Relaxed structures: NbN

Biaxial strain was applied to NbN in the (0001) plane. Positive strain is tensile. The atoms and the rest of the lattice relaxed, so that the only stress is the imposed one.

NbN (P-6m2), -0.8% biaxial strain in the (0001) plane, relaxed in PBE (VASP):
{"group": "P-6m2", "cell": {"a": 2.936, "c": 2.889}, "sites": [["N", "1a", 0, 0, 0], ["Nb", "1d", "1/3", "2/3", 0.5]]}

NbN (P-6m2), -1.6% biaxial strain in the (0001) plane, relaxed in PBE (VASP):
{"group": "P-6m2", "cell": {"a": 2.912, "c": 2.898}, "sites": [["N", "1a", 0, 0, 0], ["Nb", "1d", "1/3", "2/3", 0.5]]}

NbN (P-6m2), -2.4% biaxial strain in the (0001) plane, relaxed in PBE (VASP):
{"group": "P-6m2", "cell": {"a": 2.889, "c": 2.907}, "sites": [["N", "1a", 0, 0, 0], ["Nb", "1d", "1/3", "2/3", 0.5]]}

NbN (P-6m2), -2.4% biaxial strain in the (0001) plane, other dimensions held, relaxed in PBE (VASP):
{"group": "P-6m2", "cell": {"a": 2.889, "c": 2.881}, "sites": [["N", "1a", 0, 0, 0], ["Nb", "1d", "1/3", "2/3", 0.5]]}
